Relaxed structures: Ga3Ge

In Ga3Ge, every Ge atom was replaced by Li or Pb. Each began in the structure of Ga3Ge, and the atoms and the lattice relaxed within its symmetry.

Ga3Ge (Pm-3m), unstable to distortion according to a learned potential, relaxed in PBE (VASP):
{"group": "Pm-3m", "cell": {"a": 4.249}, "sites": [["Ga", "3c", 0, 0.5, 0.5], ["Ge", "1a", 0, 0, 0]]}

Ga3Li (Pm-3m), relaxed in PBE (VASP):
{"group": "Pm-3m", "cell": {"a": 4.078}, "sites": [["Ga", "3c", 0, 0.5, 0.5], ["Li", "1a", 0, 0, 0]]}

Ga3Pb (Pm-3m), unstable to distortion according to a learned potential, relaxed in PBE (VASP):
{"group": "Pm-3m", "cell": {"a": 4.502}, "sites": [["Ga", "3c", 0, 0.5, 0.5], ["Pb", "1a", 0, 0, 0]]}

Ga3Li (Pm-3m), held on the lattice of Ga3Ge, relaxed in PBE (VASP):
{"group": "Pm-3m", "cell": {"a": 4.249}, "sites": [["Ga", "3c", 0, 0.5, 0.5], ["Li", "1a", 0, 0, 0]]}
